Computed properties of NbW3S4Se4 (P3m1)

The starting structure is that of WSe2 (P6_3/mmc), with 1/4 of the W replaced by Nb and 1/2 of the Se replaced by S in one ordered arrangement.

We optimised the atoms and lattice with plane-wave PBE+D3(BJ) in VASP, keeping the symmetry.

Computing times, on virtual CPUs of a shared server
Method | k-points | One run
PBE+D3(BJ) (VASP) | 11×11×1 | 3.3 min on 2 CPUs
SCAN (VASP) | 11×11×1 | 17 min on 4 CPUs
One run is the wall time to compute the 12-atom cell from scratch, at fixed geometry with those k-points, plus any analysis of its bands, orbitals and charges, which differs between methods.

The density of states is a broadened average over interpolated bands, and can be 20% or more from the value at the Fermi level itself. The formation energy's elemental references include the S8 molecule. The k-mesh alone can make changes of about 3% in the density of states, so its trend here is hardly resolved.

Property | PBE+D3(BJ)
Formation energy (eV/atom) | −0.793
Density of states within 0.4 eV of E_F (states/eV per atom) | 0.21

The crystal is trigonal (P3m1). Its primitive cell in POSCAR format:
NbW3S4Se4
1.0
1.6218 -2.809 0
1.6218 2.809 0
0 0 24.8611
S Se Nb W
4 4 1 3
Direct
0.6667 0.3333 0.4384
0.6667 0.3333 0.3142
0.6667 0.3333 0.9378
0.3333 0.6667 0.6883
0.3333 0.6667 0.196
0.3333 0.6667 0.0551
0.6667 0.3333 0.8074
0.3333 0.6667 0.5579
0.6667 0.3333 0.1254
0.3333 0.6667 0.3764
0.3333 0.6667 0.8763
0.6667 0.3333 0.6268